Relaxed structures: MgPbO3

Films of MgPbO3 with (11-20) faces were cut to different thicknesses. Each has the bulk's composition, and bare surfaces. The in-plane lattice was held at the bulk's, and all atoms relaxed.

The (11-20) surface of MgPbO3 (R3c), 5.4 Å film, relaxed in PBEsol:
20
Lattice="7.8665 0 0 -0.4329 5.697 0 0 0 17.9054" pbc="T T F"
O 0.881 3.286 6.696
O 7.076 0.527 6.778
O 4.319 4.72 7.021
Mg 0.892 1.417 7.53
Pb 6.798 4.281 7.49
Mg 5.225 0.875 7.751
Pb 2.429 4.413 7.784
O 3.1 1.063 8.026
O 5.879 2.677 8.486
O 0.57 5.226 8.595
O 0.787 2.377 9.311
O 5.662 5.526 9.419
O 2.883 3.911 9.88
Pb 2.645 1.564 10.121
Mg 5.008 3.723 10.154
Pb 7.014 1.433 10.415
Mg 0.676 4.266 10.375
O 4.536 1.871 10.885
O 6.86 3.375 11.128
O 1.098 0.438 11.21

The (11-20) surface of MgPbO3 (R3c), 8.1 Å film, relaxed in PBEsol:
30
Lattice="7.8665 0 0 -0.4329 5.697 0 0 0 20.609" pbc="T T F"
O 7.126 0.522 6.76
O 0.807 3.218 6.808
O 4.237 4.797 6.819
Mg 5.201 0.924 7.596
Pb 6.782 4.327 7.585
Pb 2.4 4.427 7.648
Mg 0.852 1.381 7.683
O 3.069 1.071 8.045
O 5.797 2.73 8.502
O 0.592 5.15 8.7
O 5.503 5.66 9.234
O 0.686 2.117 9.569
O 2.908 3.705 9.608
Pb 2.75 1.527 10.154
Mg 4.86 4.02 10.179
Mg 0.926 4.02 10.43
Pb 6.684 1.527 10.455
O 4.619 2.117 11.04
O 6.841 3.705 11.001
O 1.57 5.66 11.375
O 4.525 5.15 11.909
O 1.863 2.73 12.107
O 7.003 1.071 12.564
Mg 4.785 1.381 12.926
Mg 1.268 0.924 13.013
Pb 2.848 4.327 13.024
Pb 6.334 4.427 12.961
O 3.193 0.522 13.849
O 4.74 3.218 13.801
O 0.304 4.797 13.79

The (11-20) surface of MgPbO3 (R3c), 10.8 Å film, relaxed in PBEsol:
40
Lattice="7.8665 0 0 -0.4329 5.697 0 0 0 23.3126" pbc="T T F"
O 7.095 0.522 6.793
O 0.788 3.231 6.784
O 4.21 4.785 6.758
Mg 5.158 0.887 7.577
Mg 0.867 1.382 7.644
Pb 6.755 4.322 7.611
Pb 2.393 4.421 7.627
O 3.056 1.072 8.039
O 5.769 2.694 8.491
O 0.58 5.158 8.69
O 5.416 5.601 9.248
O 0.682 2.154 9.495
O 2.932 3.727 9.581
Pb 2.756 1.582 10.159
Pb 6.675 1.546 10.314
Mg 4.805 4.022 10.329
Mg 0.935 4.066 10.406
O 6.831 3.724 11.003
O 4.644 2.039 11.104
O 1.99 0.034 11.39
O 1.774 2.883 11.923
O 4.427 4.888 12.209
O 7.047 0.875 12.31
Mg 1.151 1.218 12.906
Mg 5.021 1.174 12.983
Pb 6.458 4.394 12.999
Pb 2.539 4.43 13.154
O 3.148 0.879 13.732
O 0.466 5.003 13.817
O 5.633 2.753 14.065
O 0.796 2.31 14.622
O 5.552 5.542 14.822
O 2.84 3.921 15.273
Pb 6.972 1.474 15.701
Pb 2.61 1.572 15.686
Mg 4.942 3.735 15.735
Mg 0.651 4.23 15.669
O 1.004 0.383 16.528
O 6.879 3.37 16.52
O 4.427 1.937 16.555
